Crystal record: Pt2Ga (P-62m)

Pt2Ga was derived from Ag2Ga (P-62m) by replacing Ag by Pt.

We optimised the atoms and lattice with plane-wave r2SCAN in VASP, keeping the symmetry. For comparison we relaxed it with LDA (VASP) and the machine-learned potential PET-OMat-S.

Computing times, on virtual CPUs of a shared server
Method | k-points | One run
r2SCAN (VASP) | 5×5×10 | not given
r2SCAN (GPAW) | 5×5×10 | 1.8 min on 8 CPUs
LDA (VASP) | 5×5×10 | not given
rSCAN (VASP) | 5×5×10 | not given
PET-OMat-S | n/a | under 1 s on 1 CPU
One run is the wall time to compute the 9-atom cell from scratch, at fixed geometry with those k-points, plus any analysis of its bands, orbitals and charges, which differs between methods.

The density of states is a broadened average over interpolated bands, and can be 20% or more from the value at the Fermi level itself.

The crystal is hexagonal (P-62m). Its primitive cell in fractional coordinates:
a, b, c = 7.341, 7.341, 2.878 Å; α, β, γ = 90°, 90°, 120°
Ga 0.6667 0.3333 0
Ga 0.3333 0.6667 0
Ga 0 0 0.5
Pt 0.2895 0 0
Pt 0.7105 0.7105 0
Pt 0 0.2895 0
Pt 0 0.6235 0.5
Pt 0.3765 0.3765 0.5
Pt 0.6235 0 0.5

Property | r2SCAN | LDA | PET-OMat-S
Formation energy (eV/atom) | −0.494 | −0.479 | −0.461
Volume per atom (Å³) | 14.92 | 14.45 | 15.26
Bulk modulus (GPa) | n/a | n/a | 195
Density of states at E_F (states/eV per atom) | 0.45 | 0.48 | n/a
Highest phonon at Γ (cm⁻¹) | n/a | 220 | 207

It has no band gap in r2SCAN, and the states at the Fermi level are mainly Pt d.

At 0 K, LDA finds no imaginary vibration at the zone centre.